Relaxed structures: InGaPSb

The amount of Si in InGaPSb was varied, by putting it in place of one P atom in cells of 36 and 16 atoms. In each cell the atoms and the lattice relaxed.

InGaPSb (P3m1), relaxed in rSCAN (VASP):
{"group": "P3m1", "cell": {"a": 4.223, "c": 7.091}, "sites": [["Ga", "1c", "2/3", "1/3", 0.9796], ["In", "1a", 0, 0, 0.5281], ["P", "1a", 0, 0, 0.8874], ["Sb", "1c", "2/3", "1/3", 0.3547]]}

Si substituting for P in InGaPSb (P3m1), 11.1% Si, relaxed in PBEsol (VASP):
{"group": "R3m", "cell": {"a": 12.515, "c": 21.373}, "sites": [["Ga", "9b", 0.1097, 0.5548, 0.6588], ["Ga", "9b", 0.1102, 0.2205, 0.3258], ["Ga", "9b", 0.1102, 0.5551, 0.3261], ["In", "3a", 0, 0, 0.1773], ["In", "3a", 0, 0, 0.5096], ["In", "3a", 0, 0, 0.8435], ["In", "18c", 0.0003, 0.335, 0.8444], ["P", "3a", 0, 0, 0.6292], ["P", "3a", 0, 0, 0.9625], ["P", "18c", 0.0014, 0.3344, 0.2965], ["Sb", "9b", 0.1089, 0.5545, 0.1175], ["Sb", "9b", 0.11, 0.555, 0.4509], ["Sb", "9b", 0.1106, 0.2212, 0.116], ["Si", "3a", 0, 0, 0.2963]]}

Si substituting for P in InGaPSb (P3m1), 11.1% Si, relaxed in rSCAN (VASP):
{"group": "R3m", "cell": {"a": 12.598, "c": 21.442}, "sites": [["Ga", "9b", 0.109, 0.5545, 0.6588], ["Ga", "9b", 0.11, 0.555, 0.3271], ["Ga", "9b", 0.1101, 0.2202, 0.3257], ["In", "3a", 0, 0, 0.1764], ["In", "3a", 0, 0, 0.5096], ["In", "3a", 0, 0, 0.8432], ["In", "18c", 0, 0.3351, 0.844], ["P", "3a", 0, 0, 0.6294], ["P", "3a", 0, 0, 0.9622], ["P", "18c", 0.0016, 0.3346, 0.2962], ["Sb", "9b", 0.1093, 0.5547, 0.1178], ["Sb", "9b", 0.1099, 0.555, 0.4518], ["Sb", "9b", 0.1107, 0.2215, 0.1162], ["Si", "3a", 0, 0, 0.2954]]}

Si substituting for P in InGaPSb (P3m1), 11.1% Si, relaxed in LDA (SIESTA):
{"group": "R3m", "cell": {"a": 12.467, "c": 21.237}, "sites": [["Ga", "9b", 0.1097, 0.5548, 0.659], ["Ga", "9b", 0.1099, 0.2198, 0.3261], ["Ga", "9b", 0.1102, 0.5551, 0.3263], ["In", "3a", 0, 0, 0.177], ["In", "3a", 0, 0, 0.5094], ["In", "3a", 0, 0, 0.8432], ["In", "18c", 0.0003, 0.3349, 0.8441], ["P", "3a", 0, 0, 0.6292], ["P", "3a", 0, 0, 0.9624], ["P", "18c", 0.0015, 0.3342, 0.2964], ["Sb", "9b", 0.1091, 0.5545, 0.1177], ["Sb", "9b", 0.1101, 0.5551, 0.4511], ["Sb", "9b", 0.1106, 0.2212, 0.1162], ["Si", "3a", 0, 0, 0.296]]}

Si substituting for P in InGaPSb (P3m1), 25% Si, relaxed in PBEsol (VASP):
16
Lattice="-4.1396 0.0009 -7.1949 4.1396 0.0009 -7.1949 4.1396 -7.1771 0.001" pbc="T T T"
Sb 2.116 -5.969 -11.901
Sb 0 -2.376 -11.916
In 2.037 -3.595 -10.515
In 0 -0.017 -10.499
P 2.04 -3.596 -7.979
Si 0 -0.009 -7.968
Ga 2.089 -5.989 -7.383
Ga 6.19 -5.989 -7.383
Ga 4.14 -2.394 -7.394
Ga 0 -2.37 -7.334
Sb 2.024 -5.97 -4.706
Sb 0 -2.422 -4.64
In 4.14 -7.148 -3.376
In 2.103 -3.596 -3.32
P 4.14 -7.153 -0.819
P 2.099 -3.597 -0.785

Si substituting for P in InGaPSb (P3m1), 25% Si, relaxed in rSCAN (VASP):
16
Lattice="-4.1699 0.0016 -7.2218 4.1699 0.0016 -7.2218 4.1699 -7.2244 0.0017" pbc="T T T"
Sb 0 -2.418 -11.952
Sb 2.123 -6.014 -11.93
In 2.067 -3.62 -10.564
In 0 -0.034 -10.566
P 2.06 -3.613 -8.018
Si 0 -0.002 -8.024
Ga 2.122 -6.022 -7.389
Ga 6.218 -6.022 -7.389
Ga 0 -2.369 -7.368
Ga 4.17 -2.402 -7.415
Sb 2.047 -6.015 -4.708
Sb 0 -2.429 -4.66
In 4.17 -7.199 -3.381
In 2.103 -3.622 -3.342
P 4.17 -7.193 -0.817
P 2.11 -3.615 -0.796

Si substituting for P in InGaPSb (P3m1), 25% Si, relaxed in LDA (SIESTA):
16
Lattice="-4.123 0.0005 -7.1487 4.123 0.0005 -7.1487 4.123 -7.149 0.0006" pbc="T T T"
Sb 2.102 -5.947 -11.82
Sb 0 -2.371 -11.836
In 2.031 -3.581 -10.455
In 0 -0.019 -10.443
P 2.032 -3.582 -7.929
Si 0 -0.009 -7.926
Ga 2.088 -5.968 -7.331
Ga 6.158 -5.968 -7.331
Ga 0 -2.353 -7.283
Ga 4.123 -2.385 -7.344
Sb 2.021 -5.948 -4.672
Sb 0 -2.409 -4.608
In 4.123 -7.122 -3.355
In 2.092 -3.582 -3.306
P 4.123 -7.124 -0.811
P 2.091 -3.583 -0.78
